Relaxed structures: CoNiGeSi

Biaxial strain was applied to CoNiGeSi in the (010) plane. Positive strain is tensile. Indices refer to the conventional cell of the ordered crystal (P21/m). The atoms and the rest of the lattice relaxed, so that the only stress is the imposed one.

CoNiGeSi (P21/m), relaxed in revPBE (SIESTA):
{"group": "P2_1/m", "cell": {"a": 5.385, "b": 3.218, "c": 5.977, "beta": 90.28}, "sites": [["Co", "2e", 0.002, 0.75, 0.2053], ["Ge", "2e", 0.303, 0.75, 0.9214], ["Ni", "2e", 0.49, 0.75, 0.3203], ["Si", "2e", 0.1759, 0.25, 0.4325]]}

CoNiGeSi (P21/m), -2% biaxial strain in the (010) plane, relaxed in PBEsol (VASP):
{"group": "P2_1/m", "cell": {"a": 5.137, "b": 3.32, "c": 5.718, "beta": 90.22}, "sites": [["Co", "2e", 0.0026, 0.25, 0.7971], ["Ge", "2e", 0.3039, 0.75, 0.9136], ["Ni", "2e", 0.4888, 0.75, 0.3164], ["Si", "2e", 0.1744, 0.25, 0.423]]}

CoNiGeSi (P21/m), -2% biaxial strain in the (010) plane, relaxed in revPBE (SIESTA):
{"group": "P2_1/m", "cell": {"a": 5.28, "b": 3.329, "c": 5.86, "beta": 90.29}, "sites": [["Co", "2e", 0, 0.25, 0.7954], ["Ge", "2e", 0.3048, 0.75, 0.9147], ["Ni", "2e", 0.4883, 0.75, 0.3196], ["Si", "2e", 0.1738, 0.25, 0.4267]]}

CoNiGeSi (P21/m), -1% biaxial strain in the (010) plane, relaxed in PBEsol (VASP):
{"group": "P2_1/m", "cell": {"a": 5.189, "b": 3.259, "c": 5.776, "beta": 90.22}, "sites": [["Co", "2e", 0.0014, 0.25, 0.797], ["Ge", "2e", 0.3034, 0.75, 0.9171], ["Ni", "2e", 0.4897, 0.75, 0.3168], ["Si", "2e", 0.1756, 0.25, 0.4262]]}

CoNiGeSi (P21/m), -1% biaxial strain in the (010) plane, relaxed in revPBE (SIESTA):
{"group": "P2_1/m", "cell": {"a": 5.334, "b": 3.269, "c": 5.92, "beta": 90.29}, "sites": [["Co", "2e", 0.0011, 0.75, 0.2049], ["Ge", "2e", 0.3039, 0.75, 0.9183], ["Ni", "2e", 0.4892, 0.75, 0.3198], ["Si", "2e", 0.1749, 0.25, 0.4298]]}

CoNiGeSi (P21/m), +1% biaxial strain in the (010) plane, relaxed in PBEsol (VASP):
{"group": "P2_1/m", "cell": {"a": 5.294, "b": 3.153, "c": 5.893, "beta": 90.22}, "sites": [["Co", "2e", 0.0006, 0.75, 0.2036], ["Ge", "2e", 0.302, 0.75, 0.9236], ["Ni", "2e", 0.4913, 0.75, 0.3174], ["Si", "2e", 0.1775, 0.25, 0.4318]]}

CoNiGeSi (P21/m), +1% biaxial strain in the (010) plane, relaxed in revPBE (SIESTA):
{"group": "P2_1/m", "cell": {"a": 5.442, "b": 3.16, "c": 6.039, "beta": 90.29}, "sites": [["Co", "2e", 0.0027, 0.75, 0.2056], ["Ge", "2e", 0.3022, 0.75, 0.9251], ["Ni", "2e", 0.4905, 0.75, 0.3207], ["Si", "2e", 0.1772, 0.25, 0.4355]]}

CoNiGeSi (P21/m), +2% biaxial strain in the (010) plane, relaxed in PBEsol (VASP):
{"group": "P2_1/m", "cell": {"a": 5.346, "b": 3.098, "c": 5.952, "beta": 90.22}, "sites": [["Co", "2e", 0.0014, 0.75, 0.2038], ["Ge", "2e", 0.3015, 0.75, 0.9264], ["Ni", "2e", 0.4918, 0.75, 0.3177], ["Si", "2e", 0.1787, 0.25, 0.4346]]}

CoNiGeSi (P21/m), +2% biaxial strain in the (010) plane, relaxed in revPBE (SIESTA):
{"group": "P2_1/m", "cell": {"a": 5.496, "b": 3.118, "c": 6.099, "beta": 90.29}, "sites": [["Co", "2e", 0.0031, 0.75, 0.206], ["Ge", "2e", 0.3017, 0.75, 0.9279], ["Ni", "2e", 0.4907, 0.75, 0.3209], ["Si", "2e", 0.1783, 0.25, 0.4377]]}

CoNiGeSi (P21/m), +2% biaxial strain in the (010) plane, other dimensions held, relaxed in PBEsol (VASP):
{"group": "P2_1/m", "cell": {"a": 5.346, "b": 3.205, "c": 5.952, "beta": 90.22}, "sites": [["Co", "2e", 0.0016, 0.75, 0.2051], ["Ge", "2e", 0.3002, 0.75, 0.9225], ["Ni", "2e", 0.4923, 0.75, 0.3166], ["Si", "2e", 0.1779, 0.25, 0.4313]]}

CoNiGeSi (P21/m), +2% biaxial strain in the (010) plane, other dimensions held, relaxed in revPBE (SIESTA):
{"group": "P2_1/m", "cell": {"a": 5.496, "b": 3.215, "c": 6.099, "beta": 90.29}, "sites": [["Co", "2e", 0.0039, 0.75, 0.2076], ["Ge", "2e", 0.3008, 0.75, 0.9239], ["Ni", "2e", 0.491, 0.75, 0.3197], ["Si", "2e", 0.1778, 0.25, 0.4347]]}
